CsLaHf2O6 (Amm2)

This crystal was derived from CsLaZr2O6 (Cm; itself made from BaTiO3 by substitution) by replacing Zr by Hf.

Method
PBE: plane-wave DFT (our DFT code), gave the structure
HSE06@PBE: hybrid DFT (GPAW), at the PBE geometry
MACE-MPA-0+D3(BJ): machine-learned potential, relaxed for itself
r2SCAN: meta-GGA DFT (our DFT code), relaxed for itself

Computing times, on virtual CPUs of a shared Intel Xeon (Granite Rapids) server
Method | k-points | One run
PBE (our DFT code) | 6×6×3 | 1.9 min on 1 CPU
r2SCAN (our DFT code) | 6×6×3 | 75 s on 1 CPU
HSE06@PBE (GPAW) | 3×3×2 | not given
MACE-MPA-0+D3(BJ) | n/a | under 1 s on 1 CPU
One run is the wall time to compute the 10-atom cell from scratch, at fixed geometry with those k-points, plus any analysis of its bands, orbitals and charges, which differs between methods.

The HSE06@PBE k-mesh misses a band edge, which was reached by a step of 0.21 eV along the PBE bands.

Structure
Orthorhombic, Amm2 (No. 38), with a = 8.363 Å, b = 5.912 Å, c = 5.956 Å
O 8f (0.285, 0.254, 0.264), 2a (0, 0, 0.508), 2b (1/2, 0, 0.532)
Hf 4c (0.251, 0, 0.500)
Cs 2a (0, 0, 0.005)
La 2b (1/2, 0, 0.958)

La has 5 O at 2.54 to 2.59 Å.

Stability
At 0 K, MACE-MPA-0+D3(BJ) finds it unstable, with imaginary vibration at the zone centre (down to 34i cm⁻¹).

Properties
Property | PBE | HSE06@PBE | MACE-MPA-0+D3(BJ) | r2SCAN
Band gap (eV) | 3.41 | 5.34 | n/a | 3.90
Formation energy (eV/atom) | −3.152 | n/a | −3.463 | −3.473
Volume per atom (Å³) | 14.72 | n/a | 14.36 | 14.37
Harmonic-mean electron mass (m_e) | 0.758 | n/a | n/a | 0.655
Harmonic-mean hole mass (m_e) | 1.49 | n/a | n/a | 1.39

In PBE the gap is indirect; the valence edge is mainly O p; the conduction edge is mainly Hf d.